Computed properties of Na2HgI4 (P-42m)

Na2HgI4 was modelled from Ag2HgI4 (P-42m) by replacing Ag by Na.

We optimised the atoms and lattice with plane-wave r2SCAN in VASP, keeping the symmetry. We then ran the hybrid r2SCANh (VASP) on the result. For comparison we relaxed it with PBEsol (VASP).

Computing times, on virtual CPUs of a shared Intel Xeon server
Method | k-points | One run
r2SCAN (VASP) | 4×4×4 | not given
r2SCAN (GPAW) | 4×4×4 | 4.4 min on 8 CPUs
PBEsol (VASP) | 4×4×4 | not given
r2SCANh (VASP) | 2×2×2 | not given
One run is the wall time to compute the 7-atom cell from scratch, at fixed geometry with those k-points, plus any analysis of its bands, orbitals and charges, which differs between methods.

The cell's proportions changed by 51% as it relaxed. Spin-orbit coupling is left out of the properties listed below, though the crystal holds Hg and I. The formation energy's elemental references include the I2 molecule.

data_Na2HgI4
_symmetry_space_group_name_H-M 'P-42m'
_symmetry_Int_Tables_number 111
_cell_length_a 7.712
_cell_length_b 7.712
_cell_length_c 5.135
_cell_angle_alpha 90
_cell_angle_beta 90
_cell_angle_gamma 90
loop_
_atom_site_label
_atom_site_fract_x
_atom_site_fract_y
_atom_site_fract_z
Na1 0 0.5 0.5
I1 0.2401 0.2401 0.222
Hg1 0 0 0

Na has 4 I at 3.08 Å; Hg has 4 I at 2.86 Å.

Property | r2SCAN | r2SCANh | PBEsol
Band gap (eV) | 2.31 | 2.92 | 1.94
Formation energy (eV/atom) | −1.080 | n/a | −0.960
Volume per atom (Å³) | 43.63 | n/a | 42.09
Harmonic-mean electron mass (m_e) | 0.479 | n/a | 0.411
Harmonic-mean hole mass (m_e) | 1.11 | n/a | 0.99
Mean electronic permittivity | n/a | n/a | 3.55

In r2SCAN the gap is direct; the valence edge is mainly I p; the conduction edge is mainly Hg s and I p. Local-orbital LDA in the program SIESTA has no result, as it relaxes the crystal to another structure.

At 0 K, PBEsol finds almost no stiffness against one strain.